Relaxed structures: CsScCdCl6

Films of CsScCdCl6 with (11-20) faces were cut to different thicknesses. Each has the bulk's composition, and bare surfaces. The in-plane lattice was held at the bulk's, and all atoms relaxed.

The (11-20) surface of CsScCdCl6 (P312), 6.7 Å film, relaxed in HSE06:
18
Lattice="7.752 0 0 0 11.6973 0 0 0 18.988" pbc="T T F"
Cl 5.73 8.624 6.226
Cl 5.006 3.73 6.765
Cl 2.973 11.466 7.846
Cl 6.328 0.036 7.927
Cs 7.271 5.932 8.047
Sc 4.808 9.772 8.004
Cd 4.404 1.853 8.089
Cl 2.947 8.122 8.396
Cl 1.869 3.104 8.997
Cl 5.883 8.953 9.991
Cl 4.805 2.273 10.592
Cs 0.481 0.083 10.941
Cd 3.348 7.701 10.899
Sc 2.944 3.923 10.984
Cl 4.779 5.617 11.142
Cl 1.424 5.884 11.061
Cl 2.746 9.579 12.223
Cl 2.022 2.775 12.762

The (11-20) surface of CsScCdCl6 (P312), 6.7 Å film, relaxed in PBEsol:
18
Lattice="7.6262 0 0 0 11.5405 0 0 0 18.988" pbc="T T F"
Cl 5.686 8.491 6.279
Cl 4.899 3.714 6.837
Cl 6.225 0.055 7.93
Cl 2.882 11.307 7.902
Sc 4.734 9.635 8.03
Cd 4.297 1.834 8.135
Cs 7.095 5.862 8.166
Cl 2.889 7.986 8.371
Cl 1.806 3.047 8.992
Cl 5.82 8.817 9.996
Cl 4.737 2.216 10.617
Cs 0.532 0.092 10.822
Cd 3.329 7.605 10.853
Sc 2.892 3.865 10.958
Cl 4.744 5.537 11.086
Cl 1.401 5.825 11.058
Cl 2.728 9.485 12.151
Cl 1.94 2.72 12.709

The (11-20) surface of CsScCdCl6 (P312), 6.7 Å film, relaxed in r2SCAN:
18
Lattice="7.7896 0 0 0 11.6111 0 0 0 18.988" pbc="T T F"
Cl 5.764 8.552 6.221
Cl 4.985 3.771 6.88
Cl 6.303 0.059 7.887
Cl 2.938 11.358 7.882
Sc 4.809 9.687 7.992
Cd 4.358 1.842 8.124
Cs 7.312 5.918 8.147
Cl 2.982 7.993 8.355
Cl 1.871 3.071 9.014
Cl 5.918 8.876 9.974
Cl 4.808 2.187 10.633
Cs 0.478 0.113 10.841
Cd 3.432 7.647 10.864
Sc 2.981 3.881 10.996
Cl 4.851 5.552 11.106
Cl 1.486 5.865 11.101
Cl 2.805 9.577 12.108
Cl 2.026 2.747 12.767

The (11-20) surface of CsScCdCl6 (P312), 10.0 Å film, relaxed in HSE06:
27
Lattice="7.752 0 0 0 11.6973 0 0 0 22.3195" pbc="T T F"
Cl 5.295 8.4 6.272
Cl 5.941 3.476 6.409
Cl 3.122 0.033 7.711
Cl 6.475 11.517 7.736
Cd 4.776 1.988 7.861
Cs 7.751 5.961 7.85
Sc 4.714 9.846 7.972
Cl 2.92 3.708 8.864
Cl 2.785 8.488 8.916
Cl 5.891 9.042 9.96
Cl 5.526 2.186 10.356
Cl 5.513 5.686 10.666
Sc 3.876 3.857 11.16
Cd 3.876 7.679 11.16
Cs 0 11.561 11.16
Cl 2.239 5.686 11.653
Cl 2.226 2.186 11.963
Cl 1.861 9.042 12.359
Cl 4.967 8.488 13.403
Cl 4.832 3.708 13.455
Sc 3.038 9.846 14.348
Cd 2.976 1.988 14.458
Cs 0.001 5.961 14.469
Cl 4.63 0.033 14.609
Cl 1.277 11.517 14.583
Cl 1.811 3.476 15.91
Cl 2.457 8.4 16.048

The (11-20) surface of CsScCdCl6 (P312), 10.0 Å film, relaxed in PBEsol:
27
Lattice="7.6262 0 0 0 11.5405 0 0 0 22.3195" pbc="T T F"
Cl 5.298 8.26 6.35
Cl 5.893 3.468 6.491
Cl 3.089 0.034 7.72
Cl 6.437 11.38 7.812
Cd 4.729 1.96 7.902
Cs 0.034 5.873 8.004
Sc 4.688 9.713 8.016
Cl 2.884 3.657 8.869
Cl 2.748 8.386 8.942
Cl 5.854 8.884 9.983
Cl 5.471 2.163 10.379
Cl 5.469 5.617 10.743
Sc 3.813 3.805 11.16
Cd 3.813 7.583 11.16
Cs 0 11.389 11.16
Cl 2.157 5.617 11.576
Cl 2.155 2.163 11.94
Cl 1.772 8.884 12.337
Cl 4.878 8.386 13.378
Cl 4.742 3.657 13.451
Cs 7.592 5.873 14.316
Sc 2.938 9.713 14.303
Cd 2.898 1.96 14.417
Cl 1.189 11.38 14.508
Cl 4.537 0.034 14.6
Cl 1.734 3.468 15.829
Cl 2.328 8.26 15.969

The (11-20) surface of CsScCdCl6 (P312), 10.0 Å film, relaxed in r2SCAN:
27
Lattice="7.7896 0 0 0 11.6111 0 0 0 22.3195" pbc="T T F"
Cl 5.325 8.313 6.303
Cl 6.029 3.504 6.495
Cl 6.514 11.439 7.744
Cl 3.144 0.045 7.751
Cd 4.826 1.981 7.883
Cs 0.069 5.961 7.984
Sc 4.745 9.771 7.991
Cl 2.973 3.699 8.844
Cl 2.799 8.413 8.93
Cl 5.933 8.944 9.966
Cl 5.549 2.136 10.393
Cl 5.56 5.634 10.712
Sc 3.895 3.815 11.16
Cd 3.895 7.611 11.16
Cs 0 11.448 11.16
Cl 2.229 5.634 11.608
Cl 2.241 2.136 11.927
Cl 1.857 8.944 12.354
Cl 4.99 8.413 13.39
Cl 4.817 3.699 13.476
Cs 7.721 5.961 14.335
Sc 3.045 9.771 14.328
Cd 2.964 1.981 14.436
Cl 4.646 0.045 14.568
Cl 1.276 11.439 14.576
Cl 1.761 3.504 15.824
Cl 2.465 8.313 16.017

The (11-20) surface of CsScCdCl6 (P312), 13.3 Å film, relaxed in HSE06:
36
Lattice="7.752 0 0 0 11.6973 0 0 0 25.6511" pbc="T T F"
Cl 4.964 8.46 6.148
Cl 5.184 3.682 6.506
Cl 6.076 11.64 7.533
Cs 7.41 6.025 7.688
Cl 2.743 11.674 7.748
Sc 4.447 9.846 7.916
Cd 4.331 2.001 7.96
Cl 2.594 8.45 8.912
Cl 2.257 3.421 9.184
Cl 5.833 9.054 9.749
Cl 5.087 5.563 10.245
Cl 5.158 2.08 10.393
Cs 0.324 11.683 10.548
Cd 3.847 7.68 11.125
Sc 3.566 3.842 11.241
Cl 2.162 5.804 11.906
Cl 2.792 9.742 12.303
Cl 2.21 2.174 12.49
Cl 5.542 8.023 13.161
Cl 4.96 3.894 13.349
Cl 5.59 11.652 13.745
Sc 4.186 9.69 14.41
Cd 3.905 1.832 14.526
Cs 7.428 5.834 15.103
Cl 2.594 7.929 15.258
Cl 2.665 11.412 15.406
Cl 1.919 3.205 15.902
Cl 5.495 9.27 16.468
Cl 5.158 2.601 16.739
Sc 3.305 3.998 17.735
Cd 3.421 7.849 17.691
Cl 5.009 5.826 17.903
Cs 0.342 0.176 17.963
Cl 1.676 5.792 18.118
Cl 2.568 9.531 19.145
Cl 2.788 2.611 19.503

The (11-20) surface of CsScCdCl6 (P312), 13.3 Å film, relaxed in PBEsol:
36
Lattice="7.6262 0 0 0 11.5405 0 0 0 25.6511" pbc="T T F"
Cl 4.899 8.336 6.244
Cl 5.065 3.648 6.58
Cl 5.988 11.505 7.615
Cs 7.191 5.992 7.73
Cl 2.665 11.525 7.813
Sc 4.372 9.72 8.002
Cd 4.243 1.985 8.055
Cl 2.516 8.338 8.971
Cl 2.182 3.335 9.242
Cl 5.762 8.918 9.806
Cl 4.991 5.481 10.246
Cl 5.102 2.04 10.454
Cs 0.341 11.532 10.529
Cd 3.766 7.57 11.15
Sc 3.495 3.78 11.275
Cl 2.097 5.725 11.941
Cl 2.735 9.639 12.294
Cl 2.162 2.106 12.51
Cl 5.464 7.876 13.141
Cl 4.891 3.869 13.357
Cl 5.529 11.495 13.71
Sc 4.131 9.55 14.376
Cd 3.86 1.8 14.501
Cs 7.285 5.762 15.122
Cl 2.525 7.81 15.197
Cl 2.635 11.251 15.405
Cl 1.864 3.147 15.845
Cl 5.444 9.105 16.409
Cl 5.11 2.568 16.68
Sc 3.254 3.95 17.649
Cd 3.383 7.755 17.596
Cl 4.961 5.755 17.838
Cs 0.435 0.222 17.921
Cl 1.638 5.735 18.037
Cl 2.561 9.419 19.071
Cl 2.727 2.566 19.407

The (11-20) surface of CsScCdCl6 (P312), 13.3 Å film, relaxed in r2SCAN:
36
Lattice="7.7896 0 0 0 11.6111 0 0 0 25.6511" pbc="T T F"
Cl 4.983 8.375 6.194
Cl 5.211 3.701 6.584
Cl 6.082 11.572 7.55
Cs 7.464 6.03 7.761
Cl 2.739 11.594 7.777
Cd 4.337 2.001 8.011
Sc 4.453 9.774 7.952
Cl 2.589 8.368 8.935
Cl 2.257 3.379 9.204
Cl 5.851 8.983 9.78
Cl 5.089 5.503 10.223
Cl 5.166 2.019 10.448
Cs 0.335 11.601 10.512
Cd 3.865 7.616 11.134
Sc 3.575 3.803 11.264
Cl 2.162 5.766 11.926
Cl 2.829 9.712 12.278
Cl 2.221 2.119 12.503
Cl 5.568 7.925 13.149
Cl 4.96 3.906 13.373
Cl 5.628 11.572 13.725
Sc 4.215 9.609 14.387
Cd 3.925 1.811 14.517
Cs 7.455 5.795 15.139
Cl 2.624 7.825 15.203
Cl 2.701 11.308 15.428
Cl 1.939 3.177 15.871
Cl 5.533 9.185 16.447
Cl 5.201 2.563 16.716
Cd 3.452 7.807 17.64
Sc 3.337 3.969 17.699
Cs 0.325 0.224 17.891
Cl 5.05 5.789 17.874
Cl 1.708 5.766 18.101
Cl 2.579 9.506 19.067
Cl 2.807 2.57 19.457
